Cd3Hg2Se4Te (Cm)

The starting structure is that of CdSe (F-43m), with 2/5 of the Cd replaced by Hg and 1/5 of the Se replaced by Te in one ordered arrangement.

Method
r2SCAN: meta-GGA DFT (our DFT code), gave the structure
HSE06: hybrid DFT (VASP), at the r2SCAN geometry
PBEsol: plane-wave DFT (our DFT code), relaxed for itself
MACE-MPA-0: machine-learned potential, relaxed for itself

Computing times, on virtual CPUs of a shared Intel Xeon server
Method | k-points | One run
r2SCAN (our DFT code) | 6×5×6 | 5 min on 6 CPUs
PBEsol (our DFT code) | 6×5×6 | 2.6 min on 4 CPUs
HSE06 (VASP) | 3×3×3 | not given
HSEsol (VASP) | 3×3×3 | not given
MACE-MPA-0 | n/a | under 1 s on 1 CPU
One run is the wall time to compute the 10-atom cell from scratch, at fixed geometry with those k-points, plus any analysis of its bands, orbitals and charges, which differs between methods.

Spin-orbit coupling is left out of the properties listed below, though the crystal holds Hg and Te.

Structure
The crystal is monoclinic (Cm). Its primitive cell in extended XYZ format, in Å:
10
Lattice="0 4.4196 0 -1.6892 0 5.9762 9.7679 -2.2098 5.9918" pbc="T T T"
Se 4.186 0 9.283
Se 2.911 2.21 5.644
Se 1.746 0 2.118
Se -1.195 2.21 4.529
Cd -1.541 0 5.979
Cd 5.393 2.21 4.716
Cd 1.271 2.21 3.531
Te 7.226 2.21 6.865
Hg 6.769 0 8.529
Hg 2.593 0 7.136

Properties
Property | r2SCAN | HSE06 | PBEsol | MACE-MPA-0
Band gap (eV) | 0.14 | 0.58 | 0.00 | n/a
Formation energy (eV/atom) | −0.524 | n/a | −0.390 | −0.445
Volume per atom (Å³) | 30.27 | n/a | 29.50 | 31.78
Bulk modulus (GPa) | n/a | n/a | n/a | 38

The r2SCAN gap is so narrow that the bands may be crossed or inverted.

Stability
At 0 K, r2SCAN finds no imaginary vibration at the zone centre.